Monoclinic Au2H2PCl from first principles

This crystal was built from Ag2H2PCl (Pm; itself made from NaOH by substitution) by replacing Ag by Au.

The geometry is from PBE+D3(BJ) (GPAW, 550 eV cutoff) under symmetry constraints. Single-point runs followed with PBEsol+D3(BJ) (VASP).

Computing times, on virtual CPUs of a shared server
Method | k-points | One run
PBE+D3(BJ) (GPAW) | 10×8×6 | 3.5 min on 2 CPUs
PBEsol+D3(BJ) (VASP) | 10×8×6 | not given
One run is the wall time to compute the 6-atom cell from scratch, at fixed geometry with those k-points, plus any analysis of its bands, orbitals and charges, which differs between methods.

A machine-learned potential finds that this structure, once disturbed, distorts and gains at least 84 meV per atom. The formation energy's elemental references include orthorhombic P.

The crystal is monoclinic (Pm). Its primitive cell in POSCAR format:
Au2H2PCl
1.0
0 0.7441 3.6454
-4.5311 0 0
0 -5.8825 3.6873
H P Cl Au
2 1 1 2
Direct
0.6845 0 0.4889
0.3639 0.5 0.6231
0.5658 0.5 0.7643
0.6113 0 0.3014
0.731 0 0.7564
0.0435 0.5 0.0659

Band gap (eV): PBE+D3(BJ) gives 0.63, PBEsol+D3(BJ) gives 0.60
Formation energy (eV/atom): PBE+D3(BJ) gives 0.082
Volume per atom (Å³): PBE+D3(BJ) gives 18.27
Harmonic-mean electron mass (m_e): PBE+D3(BJ) gives 0.242, PBEsol+D3(BJ) gives 0.237
Harmonic-mean hole mass (m_e): PBEsol+D3(BJ) gives 0.20

In PBE+D3(BJ) the gap is direct; the valence edge is mainly P p, Au d and Au p.

In PBE+D3(BJ) it is unstable against its elements.